Relaxed structures: CoNiGeSi

Films of CoNiGeSi with (001) faces were cut to different thicknesses. Each has the bulk's composition, and bare surfaces. Indices refer to the conventional cell of the ordered crystal (P21/m). The in-plane lattice was held at the bulk's, and all atoms relaxed.

CoNiGeSi (P21/m), relaxed in PBEsol (VASP):
{"group": "P2_1/m", "cell": {"a": 5.242, "b": 3.205, "c": 5.835, "beta": 90.22}, "sites": [["Co", "2e", 0.0003, 0.25, 0.7967], ["Ge", "2e", 0.3026, 0.75, 0.9205], ["Ni", "2e", 0.4906, 0.75, 0.3171], ["Si", "2e", 0.1765, 0.25, 0.4291]]}

The (001) surface of CoNiGeSi (P21/m), 5.8 Å film, relaxed in PBEsol (VASP):
8
Lattice="5.2415 0 0 0 3.2048 0 0 0 17.9143" pbc="T T F"
Ge 3.689 0.801 6.652
Co 5.222 2.404 7.28
Ni 2.531 2.404 7.882
Si 0.94 0.801 8.548
Si 4.282 2.404 9.366
Ni 2.69 0.801 10.033
Co 5.241 0.801 10.634
Ge 1.533 2.404 11.262

The (001) surface of CoNiGeSi (P21/m), 11.7 Å film, relaxed in PBEsol (VASP):
16
Lattice="5.2415 0 0 0 3.2048 0 0 0 23.7538" pbc="T T F"
Ge 3.675 0.801 6.656
Co 5.213 2.404 7.257
Ni 2.535 2.404 7.913
Si 0.929 0.801 8.53
Si 4.297 2.404 9.357
Ni 2.661 0.801 10.044
Co 5.224 0.801 10.675
Ge 1.562 2.404 11.413
Ge 3.64 0.801 12.34
Co 5.219 2.404 13.079
Ni 2.541 2.404 13.71
Si 0.905 0.801 14.397
Si 4.273 2.404 15.224
Ni 2.667 0.801 15.841
Co 5.231 0.801 16.497
Ge 1.527 2.404 17.098

The (001) surface of CoNiGeSi (P21/m), 17.5 Å film, relaxed in PBEsol (VASP):
24
Lattice="5.2415 0 0 0 3.2048 0 0 0 29.5932" pbc="T T F"
Ge 3.678 0.801 6.656
Co 5.216 2.404 7.26
Ni 2.537 2.404 7.915
Si 0.931 0.801 8.534
Si 4.3 2.404 9.36
Ni 2.662 0.801 10.049
Co 5.227 0.801 10.677
Ge 1.568 2.404 11.418
Ge 3.639 0.801 12.346
Co 5.218 2.404 13.066
Ni 2.544 2.404 13.731
Si 0.899 0.801 14.383
Si 4.283 2.404 15.21
Ni 2.638 0.801 15.862
Co 5.205 0.801 16.527
Ge 1.543 2.404 17.247
Ge 3.614 0.801 18.175
Co 5.196 2.404 18.916
Ni 2.52 2.404 19.544
Si 0.882 0.801 20.233
Si 4.25 2.404 21.059
Ni 2.644 0.801 21.678
Co 5.207 0.801 22.333
Ge 1.504 2.404 22.937
